Crystal record: LaNbAl4 (F-43m)

This crystal was modelled from ScHfAl4 (F-43m) by replacing Hf by Nb, then replacing Sc by La.

Our DFT code relaxed the cell in r2SCAN, with our DFT code's soft PAW datasets, plane waves to 500 eV, Gaussian smearing of 0.1 eV. A copy was also relaxed with PBEsol (our DFT code), the machine-learned potential MACE-MPA-0 and the hybrid HSE06 (our DFT code).

Computing times, on virtual CPUs of a shared AMD EPYC server
Method | k-points | One run
r2SCAN (our DFT code) | 9×9×9 | 32 s on 1 CPU
r2SCAN (VASP) | 9×9×9 | not given
PBEsol (our DFT code) | 9×9×9 | 17 s on 1 CPU
rSCAN (GPAW) | 9×9×9 | not given
r2SCAN-L (VASP) | 9×9×9 | not given
HSE06 (our DFT code) | 9×9×9 | 43 s on 6 CPUs
r2SCANh (VASP) | 3×3×3 | not given
MACE-MPA-0 | n/a | under 1 s on 1 CPU
PBEsol+DMFT (w2dynamics) | 14×14×14 | not given
One run is the wall time to compute the 6-atom cell from scratch, at fixed geometry with those k-points, plus any analysis of its bands, orbitals and charges, which differs between methods. Semilocal runs correct the energies, forces and stresses of r2SCANh (VASP) for a coarse k-mesh, and a single run's time leaves them out. DMFT's k-points and times are for primitive cells, which can have fewer atoms, and one run covers its bands and all the iterations of its loop.

Formation energy (eV/atom): r2SCAN gives −0.282, PBEsol gives −0.247, MACE-MPA-0 gives −0.264, HSE06 gives −0.309
Volume per atom (Å³): r2SCAN gives 19.15, PBEsol gives 18.77, MACE-MPA-0 gives 18.75, HSE06 gives 19.09
Bulk modulus (GPa): PBEsol gives 99, MACE-MPA-0 gives 102, HSE06 gives 100
Shear modulus (GPa): PBEsol gives 40, MACE-MPA-0 gives 58, HSE06 gives 38
Debye temperature from elasticity (K): PBEsol gives 356, MACE-MPA-0 gives 423, HSE06 gives 348
Highest TO phonon at Γ (cm⁻¹): r2SCAN gives 420, PBEsol gives 426, MACE-MPA-0 gives 409, HSE06 gives 420

It has no band gap in r2SCAN. Dynamical mean-field theory (PBEsol+DMFT in w2dynamics; U = 3 eV and J = 0.48 eV on Nb d; no 4f states) describes the paramagnet at 600 K. Such results depend on U and J. The paramagnet is a semimetal, or has a gap too narrow to survive at this temperature. It has no large unscreened d moment.

At 0 K, r2SCAN finds no imaginary vibration at the zone centre.

data_LaNbAl4
_symmetry_space_group_name_H-M 'F-43m'
_symmetry_Int_Tables_number 216
_cell_length_a 7.718
_cell_length_b 7.718
_cell_length_c 7.718
_cell_angle_alpha 90
_cell_angle_beta 90
_cell_angle_gamma 90
loop_
_atom_site_label
_atom_site_fract_x
_atom_site_fract_y
_atom_site_fract_z
Al1 0.1241 0.1241 0.6241
La1 0 0 0
Nb1 0.25 0.25 0.25